Crystal record: LaCr9Ge4 (I4/mcm)

The starting structure is that of LaFe9Si4 (I4/mcm), with Fe replaced by Cr, and Si replaced by Ge.

VASP relaxed the atoms and the lattice in PBE, with PBE PAW potentials (Cr_pv, Ge_d, La), a 520 eV cutoff, Gaussian smearing of 0.1 eV and 5×5×5 k-points along the computed cell's own vectors. The spins are collinear and spin–orbit coupling is left out, so no moment has an orbital part. An atom's moment is the part within a sphere round it, so the atoms' moments needn't add up to the cell's.

Computing times, on virtual CPUs of a shared Intel Xeon server
Method | k-points | Work | Runs | Total CPU time
PBE (VASP) | 5×5×5 | 1 cell of 28 atoms, relaxed | 3 | 8.2 h
A total includes any relaxation, mostly from another method's geometry, and further runs for band edges, spin states, other properties or references, whose cells and meshes can differ.

The PBE formation energy is against the pure elements, each relaxed by the same method, and has no fitted corrections. In a test on known compounds, such values lay typically 0.05 eV per atom from measured enthalpies, and over 0.18 in one case of ten. It doesn't show whether the crystal is stable against other compounds.

The crystal is tetragonal, I4/mcm (No. 140), with a = 8.186 Å, c = 12.023 Å. These and the sites are of the conventional cell, and the computed one has 28 atoms.

Element | Site | Position | Spin moment in PBE (μB)
Cr | 16k | 0.1939, 0.0573, 0 | 0.00
Cr | 16l | 0.3955, 0.1045, 0.1708 | 0.00
Cr | 4d | 0, 1/2, 0 | 0.00
Ge | 16l | 0.1870, 0.3130, 0.1288 | 0.00
La | 4a | 0, 0, 1/4 | 0.00

Net spin moment of the 28-atom cell: PBE gives 0.00 μB
Formation energy: PBE gives −0.064 eV/atom
Volume: PBE gives 14.39 Å³ per atom

In PBE the state given has no atom with a moment of 0.1 μB or more, and no gap or one of under 0.1 eV. Its spins started with sizes of 3 μB on Cr. The crystal was relaxed from a start with parallel spins. No antiparallel start was tried, and one might keep its moments. The relaxation kept the symmetry of the atoms and their starting spins. Any distortions of under 0.02 Å were then averaged out.